Relaxed structures: ZrNbBSi

Films of ZrNbBSi with (11-20) faces were cut to different thicknesses. Each has the bulk's composition, and bare surfaces. The in-plane lattice was held at the bulk's, and all atoms relaxed.

The (11-20) surface of ZrNbBSi (R3m), 3.4 Å film, relaxed in PBE (GPAW):
8
Lattice="6.5565 -0.0002 0 -1.7678 5.6258 0 0 0 14.7023" pbc="T T F"
Si 1.114 1.558 6.076
Zr 1.623 5.355 6.638
Nb 5.567 2.99 6.907
B 3.668 4.16 6.979
B 4.552 1.347 7.723
Nb 6.451 0.177 7.795
Zr 2.507 2.542 8.064
Si 0.23 4.371 8.626

The (11-20) surface of ZrNbBSi (R3m), 5.1 Å film, relaxed in PBE (GPAW):
12
Lattice="6.5565 -0.0002 0 -1.7678 5.6258 0 0 0 16.4046" pbc="T T F"
Si 1.066 1.174 6.188
Zr 3.637 0.127 6.455
B 3.647 4.156 6.704
Nb 5.548 2.835 6.92
B 4.448 1.39 8.202
Zr 2.398 2.791 8.202
Si 0.329 4.578 8.202
Nb 4.48 5.598 8.202
Nb 5.548 2.835 9.484
B 3.647 4.156 9.701
Zr 3.637 0.127 9.949
Si 1.066 1.174 10.217

The (11-20) surface of ZrNbBSi (R3m), 6.8 Å film, relaxed in PBE (GPAW):
16
Lattice="6.5565 -0.0002 0 -1.7678 5.6258 0 0 0 18.1069" pbc="T T F"
Si 1.026 1.362 6.172
Zr 3.619 0.124 6.547
Nb 5.412 2.719 6.731
B 3.732 4.244 6.683
Zr 2.544 2.828 8.136
Si 0.255 4.255 8.071
B 4.53 1.41 8.249
Nb 4.593 5.56 8.185
Nb 5.477 2.747 9.921
B 3.646 4.223 9.858
Zr 3.428 0.015 9.971
Si 1.139 1.442 10.036
B 4.616 1.431 11.424
Nb 4.528 5.532 11.376
Zr 2.736 2.937 11.56
Si 0.142 4.175 11.935
